Relaxed structures: ScGaAl2O6

In ScGaAl2O6, one Al atom in 8 (site 2 of 2) was replaced by Si, Co or Ge. All runs used one cell of 40 atoms, in which the atoms and the lattice relaxed.

Si substituting for Al (site 2 of 2) in ScGaAl2O6 (R3), 1 in 8, spin-polarized, relaxed in PBEsol (VASP):
{"group": "R3", "cell": {"a": 9.994, "c": 13.338}, "sites": [["Al", "3a", 0, 0, 0.3571], ["Al", "9b", 0.1653, 0.3343, 0.6875], ["Al", "9b", 0.1656, 0.8318, 0.4817], ["Ga", "3a", 0, 0, 0.8546], ["Ga", "9b", 0.1665, 0.3362, 0.1875], ["O", "9b", 0.0021, 0.8419, 0.0867], ["O", "9b", 0.0036, 0.8381, 0.752], ["O", "9b", 0.0062, 0.334, 0.0843], ["O", "9b", 0.0084, 0.1428, 0.2444], ["O", "9b", 0.0102, 0.6493, 0.2491], ["O", "9b", 0.0203, 0.1955, 0.583], ["O", "9b", 0.1676, 0.6723, 0.0841], ["O", "9b", 0.1767, 0.4799, 0.5824], ["Sc", "3a", 0, 0, 0.6441], ["Sc", "9b", 0.001, 0.5005, 0.6417], ["Si", "3a", 0, 0, 0.1511]]}

Co substituting for Al (site 2 of 2) in ScGaAl2O6 (R3), 1 in 8, relaxed in PBEsol (VASP):
{"group": "R3", "cell": {"a": 9.976, "c": 13.337}, "sites": [["Al", "3a", 0, 0, 0.355], ["Al", "9b", 0, 0.4997, 0.1483], ["Al", "9b", 0.0002, 0.499, 0.3548], ["Co", "3a", 0, 0, 0.1554], ["Ga", "3a", 0, 0, 0.8529], ["Ga", "9b", 0.0007, 0.5012, 0.8515], ["O", "9b", 0.0006, 0.3397, 0.7509], ["O", "9b", 0.0019, 0.8404, 0.7518], ["O", "9b", 0.0049, 0.8287, 0.086], ["O", "9b", 0.0096, 0.1473, 0.2488], ["O", "9b", 0.011, 0.6475, 0.2496], ["O", "9b", 0.0172, 0.1953, 0.5823], ["O", "9b", 0.1681, 0.6723, 0.0845], ["O", "9b", 0.1769, 0.4814, 0.5827], ["Sc", "3a", 0, 0, 0.6406], ["Sc", "9b", 0.0022, 0.5027, 0.6409]]}

Ge substituting for Al (site 2 of 2) in ScGaAl2O6 (R3), 1 in 8, spin-polarized, relaxed in PBEsol (VASP):
{"group": "R3", "cell": {"a": 10.048, "c": 13.381}, "sites": [["Al", "3a", 0, 0, 0.3559], ["Al", "9b", 0.0042, 0.5017, 0.3531], ["Al", "9b", 0.1666, 0.3338, 0.481], ["Ga", "3a", 0, 0, 0.8539], ["Ga", "9b", 0.168, 0.8302, 0.1863], ["Ge", "3a", 0, 0, 0.1432], ["O", "9b", 0, 0.8409, 0.7516], ["O", "9b", 0.003, 0.3406, 0.7524], ["O", "9b", 0.0057, 0.8152, 0.0842], ["O", "9b", 0.0107, 0.6469, 0.2483], ["O", "9b", 0.0151, 0.153, 0.2521], ["O", "9b", 0.0191, 0.1952, 0.5829], ["O", "9b", 0.1689, 0.1635, 0.4188], ["O", "9b", 0.1768, 0.482, 0.584], ["Sc", "3a", 0, 0, 0.6417], ["Sc", "9b", 0.166, 0.8314, 0.9735]]}
